Relaxed structures: WIrO4

Films of WIrO4 with (100) faces were cut to different thicknesses. Each has the bulk's composition, and bare surfaces. The in-plane lattice was held at the bulk's, and all atoms relaxed.

The (100) surface of WIrO4 (P-421m), 4.6 Å film, relaxed in PBEsol (Quantum ESPRESSO):
12
Lattice="4.5756 0 0 0 6.3052 0 0 0 17.0855" pbc="T T F"
O 3.653 3.958 6.351
O 3.934 0.62 6.497
Ir 4.555 2.392 7.336
W 4.25 5.344 7.365
O 1.002 4.112 8.017
O 0.908 0.784 8.227
O 3.196 5.521 8.858
O 3.29 2.193 9.069
W 1.963 0.961 9.721
Ir 2.267 3.913 9.749
O 1.646 5.685 10.589
O 1.365 2.348 10.735

The (100) surface of WIrO4 (P-421m), 6.9 Å film, relaxed in PBEsol (Quantum ESPRESSO):
18
Lattice="4.5756 0 0 0 6.3052 0 0 0 19.3763" pbc="T T F"
O 4.001 3.979 6.32
O 4.081 0.658 6.455
W 4.434 5.415 7.342
Ir 0.178 2.358 7.364
O 1.013 4.072 8.181
O 1.035 0.638 8.251
O 3.227 5.573 8.746
O 3.191 2.378 8.865
W 2.288 0.945 9.688
Ir 2.288 4.016 9.688
O 1.385 2.378 10.511
O 1.348 5.573 10.63
O 3.541 0.638 11.125
O 3.562 4.072 11.196
Ir 4.397 2.358 12.013
W 0.141 5.415 12.034
O 0.495 0.658 12.921
O 0.575 3.979 13.056

The (100) surface of WIrO4 (P-421m), 9.2 Å film, relaxed in PBEsol (Quantum ESPRESSO):
24
Lattice="4.5756 0 0 0 6.3052 0 0 0 21.6671" pbc="T T F"
O 3.925 4.012 6.298
O 3.951 0.686 6.493
W 4.353 5.433 7.339
Ir 0.086 2.394 7.364
O 0.964 0.664 8.207
O 0.914 4.097 8.217
O 3.133 5.548 8.746
O 3.076 2.359 8.858
W 2.231 0.891 9.642
Ir 2.206 3.996 9.717
O 1.315 2.354 10.518
O 1.3 5.628 10.627
O 3.587 0.677 11.04
O 3.603 3.951 11.149
Ir 4.494 2.309 11.95
W 4.518 5.414 12.025
O 0.788 3.946 12.809
O 0.845 0.757 12.921
O 3.202 2.208 13.45
O 3.252 5.641 13.46
W 2.065 0.872 14.328
Ir 2.374 3.911 14.303
O 1.664 5.619 15.174
O 1.637 2.293 15.369
